Relaxed structures: TiFeP

In TiFeP, one P atom in 9 (next to 3 Fe and 6 Ti) was replaced by S or Se. All runs used one cell of 27 atoms, in which the atoms and the lattice relaxed.

TiFeP (P-62m), relaxed in r2SCAN+SOC:
{"group": "P-62m", "cell": {"a": 5.927, "c": 3.559}, "sites": [["Fe", "3f", 0, 0.7563, 0], ["P", "1b", 0, 0, 0.5], ["P", "2c", "1/3", "2/3", 0], ["Ti", "3g", 0, 0.4211, 0.5]]}

TiFeP (P-62m), relaxed in HSE06:
{"group": "P-62m", "cell": {"a": 5.893, "c": 3.531}, "sites": [["Fe", "3f", 0, 0.7546, 0], ["P", "1b", 0, 0, 0.5], ["P", "2c", "1/3", "2/3", 0], ["Ti", "3g", 0, 0.4225, 0.5]]}

S substituting for P (next to 3 Fe and 6 Ti) in TiFeP (P-62m), 1 in 9, relaxed in r2SCAN:
{"group": "R3", "cell": {"a": 10.243, "c": 10.691}, "sites": [["Fe", "9b", 0.1614, 0.7466, 0.5006], ["Fe", "9b", 0.1628, 0.7489, 0.1658], ["Fe", "9b", 0.1646, 0.7474, 0.8334], ["P", "3a", 0, 0, 0.4998], ["P", "3a", 0, 0, 0.8335], ["P", "9b", 0, 0.6662, 0], ["P", "9b", 0.0006, 0.3336, 0.5], ["S", "3a", 0, 0, 0.1668], ["Ti", "9b", 0.053, 0.1936, 0.3337], ["Ti", "9b", 0.0532, 0.1931, 0.6667], ["Ti", "9b", 0.0533, 0.1937, 0.9997]]}

S substituting for P (next to 3 Fe and 6 Ti) in TiFeP (P-62m), 1 in 9, relaxed in PBEsol:
{"group": "R3", "cell": {"a": 10.197, "c": 10.625}, "sites": [["Fe", "9b", 0.1609, 0.7463, 0.5006], ["Fe", "9b", 0.1623, 0.7486, 0.1658], ["Fe", "9b", 0.1643, 0.747, 0.8335], ["P", "3a", 0, 0, 0.4998], ["P", "3a", 0, 0, 0.8335], ["P", "9b", 0.0005, 0.667, 0.3333], ["P", "9b", 0.0009, 0.3336, 0.5], ["S", "3a", 0, 0, 0.1668], ["Ti", "9b", 0.0533, 0.1931, 0.6667], ["Ti", "9b", 0.0534, 0.1935, 0.3333], ["Ti", "9b", 0.0536, 0.1935, 0.0001]]}

S substituting for P (next to 3 Fe and 6 Ti) in TiFeP (P-62m), 1 in 9, relaxed in r2SCAN+SOC:
{"group": "R3", "cell": {"a": 10.241, "c": 10.693}, "sites": [["Fe", "9b", 0.1614, 0.7466, 0.1674], ["Fe", "9b", 0.1628, 0.7489, 0.8323], ["Fe", "9b", 0.1646, 0.7474, 0.5003], ["P", "3a", 0, 0, 0.1664], ["P", "3a", 0, 0, 0.5002], ["P", "9b", 0.0006, 0.3336, 0.1667], ["P", "9b", 0.0007, 0.667, 0], ["S", "3a", 0, 0, 0.8335], ["Ti", "9b", 0.0528, 0.1929, 0.3333], ["Ti", "9b", 0.053, 0.1936, 0.0004], ["Ti", "9b", 0.0532, 0.1937, 0.6664]]}

S substituting for P (next to 3 Fe and 6 Ti) in TiFeP (P-62m), 1 in 9, relaxed in HSE06:
{"group": "R3", "cell": {"a": 10.182, "c": 10.61}, "sites": [["Fe", "9b", 0.1624, 0.7471, 0.5007], ["Fe", "9b", 0.1644, 0.7498, 0.1652], ["Fe", "9b", 0.1664, 0.7476, 0.8339], ["P", "3a", 0, 0, 0.4998], ["P", "3a", 0, 0, 0.8335], ["P", "9b", 0.0007, 0.3339, 0.5001], ["P", "9b", 0.0007, 0.667, 0.3332], ["S", "3a", 0, 0, 0.167], ["Ti", "9b", 0.0521, 0.1925, 0.6664], ["Ti", "9b", 0.0522, 0.1935, 0.3341], ["Ti", "9b", 0.0524, 0.1933, 0.9997]]}

Se substituting for P (next to 3 Fe and 6 Ti) in TiFeP (P-62m), 1 in 9, relaxed in r2SCAN:
{"group": "R3", "cell": {"a": 10.306, "c": 10.713}, "sites": [["Fe", "9b", 0.1592, 0.75, 0.5002], ["Fe", "9b", 0.1619, 0.7472, 0.833], ["Fe", "9b", 0.1644, 0.7499, 0.1673], ["P", "3a", 0, 0, 0.1673], ["P", "3a", 0, 0, 0.4993], ["P", "9b", 0.0007, 0.6688, 0.3334], ["P", "9b", 0.0015, 0.3317, 0.8332], ["Se", "3a", 0, 0, 0.8331], ["Ti", "9b", 0.0522, 0.1934, 0.3335], ["Ti", "9b", 0.0555, 0.1981, 0.6613], ["Ti", "9b", 0.056, 0.1977, 0.0049]]}

Se substituting for P (next to 3 Fe and 6 Ti) in TiFeP (P-62m), 1 in 9, relaxed in PBEsol:
{"group": "R3", "cell": {"a": 10.259, "c": 10.647}, "sites": [["Fe", "9b", 0.1592, 0.7495, 0.4998], ["Fe", "9b", 0.1615, 0.7471, 0.8333], ["Fe", "9b", 0.1637, 0.7494, 0.1672], ["P", "3a", 0, 0, 0.1675], ["P", "3a", 0, 0, 0.4992], ["P", "9b", 0.0001, 0.668, 0.3334], ["P", "9b", 0.0013, 0.3318, 0.8332], ["Se", "3a", 0, 0, 0.8331], ["Ti", "9b", 0.053, 0.1937, 0.3335], ["Ti", "9b", 0.0555, 0.1977, 0.6616], ["Ti", "9b", 0.0558, 0.1972, 0.0046]]}

Se substituting for P (next to 3 Fe and 6 Ti) in TiFeP (P-62m), 1 in 9, relaxed in r2SCAN+SOC:
{"group": "R3", "cell": {"a": 10.305, "c": 10.714}, "sites": [["Fe", "9b", 0.1592, 0.7499, 0.4997], ["Fe", "9b", 0.1619, 0.7473, 0.8334], ["Fe", "9b", 0.1644, 0.75, 0.1673], ["P", "3a", 0, 0, 0.1676], ["P", "3a", 0, 0, 0.4991], ["P", "9b", 0.0001, 0.6681, 0.3334], ["P", "9b", 0.0015, 0.3316, 0.8332], ["Se", "3a", 0, 0, 0.8331], ["Ti", "9b", 0.0525, 0.1937, 0.3336], ["Ti", "9b", 0.0554, 0.198, 0.6611], ["Ti", "9b", 0.0556, 0.1974, 0.005]]}

Se substituting for P (next to 3 Fe and 6 Ti) in TiFeP (P-62m), 1 in 9, relaxed in HSE06:
{"group": "R3", "cell": {"a": 10.241, "c": 10.634}, "sites": [["Fe", "9b", 0.1611, 0.7499, 0.4998], ["Fe", "9b", 0.1636, 0.7484, 0.8332], ["Fe", "9b", 0.1653, 0.7505, 0.1671], ["P", "3a", 0, 0, 0.1677], ["P", "3a", 0, 0, 0.499], ["P", "9b", 0.0003, 0.6681, 0.3333], ["P", "9b", 0.0014, 0.3315, 0.8333], ["Se", "3a", 0, 0, 0.8333], ["Ti", "9b", 0.0516, 0.1934, 0.3336], ["Ti", "9b", 0.0545, 0.1972, 0.6611], ["Ti", "9b", 0.0546, 0.1969, 0.0052]]}
